Relaxed structures: Ge4SSe3

Biaxial strain was applied to Ge4SSe3 in the (001) plane. Positive strain is tensile. Indices refer to the conventional cell of the ordered crystal (Pm). The atoms and the rest of the lattice relaxed, so that the only stress is the imposed one.

Ge4SSe3 (Pm), -1% biaxial strain in the (001) plane, relaxed in rev-vdW-DF2 (VASP):
{"group": "Pm", "cell": {"a": 4.329, "b": 3.803, "c": 10.969, "beta": 90.32}, "sites": [["Ge", "1a", 0.6334, 0, 0.6211], ["Ge", "1a", 0.8888, 0, 0.1249], ["Ge", "1b", 0.0988, 0.5, 0.8679], ["Ge", "1b", 0.3953, 0.5, 0.3795], ["S", "1b", 0.0006, 0.5, 0.649], ["Se", "1a", 0.503, 0, 0.852], ["Se", "1a", 0.993, 0, 0.3587], ["Se", "1b", 0.4873, 0.5, 0.1468]]}

Ge4SSe3 (Pm), -2% biaxial strain in the (001) plane, relaxed in rev-vdW-DF2 (VASP):
{"group": "Pm", "cell": {"a": 4.285, "b": 3.765, "c": 11.003, "beta": 90.31}, "sites": [["Ge", "1a", 0.6315, 0, 0.6211], ["Ge", "1a", 0.891, 0, 0.1249], ["Ge", "1b", 0.0968, 0.5, 0.8683], ["Ge", "1b", 0.3974, 0.5, 0.3791], ["S", "1b", 0.004, 0.5, 0.6493], ["Se", "1a", 0.5063, 0, 0.8521], ["Se", "1a", 0.9893, 0, 0.3588], ["Se", "1b", 0.4837, 0.5, 0.1464]]}

Ge4SSe3 (Pm), -3% biaxial strain in the (001) plane, relaxed in rev-vdW-DF2 (VASP):
{"group": "Pm", "cell": {"a": 4.242, "b": 3.726, "c": 11.032, "beta": 90.27}, "sites": [["Ge", "1a", 0.6288, 0, 0.6209], ["Ge", "1a", 0.8943, 0, 0.1247], ["Ge", "1b", 0.0938, 0.5, 0.8688], ["Ge", "1b", 0.4, 0.5, 0.379], ["S", "1b", 0.0067, 0.5, 0.6497], ["Se", "1a", 0.5087, 0, 0.852], ["Se", "1a", 0.9863, 0, 0.3589], ["Se", "1b", 0.4813, 0.5, 0.1461]]}

Ge4SSe3 (Pm), -3% biaxial strain in the (001) plane, other dimensions held, relaxed in rev-vdW-DF2 (VASP):
{"group": "Pm", "cell": {"a": 4.242, "b": 3.726, "c": 10.93, "beta": 90.31}, "sites": [["Ge", "1a", 0.6285, 0, 0.6197], ["Ge", "1a", 0.8942, 0, 0.1229], ["Ge", "1b", 0.0934, 0.5, 0.87], ["Ge", "1b", 0.4005, 0.5, 0.3806], ["S", "1b", 0.0057, 0.5, 0.6492], ["Se", "1a", 0.5077, 0, 0.8526], ["Se", "1a", 0.9878, 0, 0.359], ["Se", "1b", 0.4822, 0.5, 0.146]]}
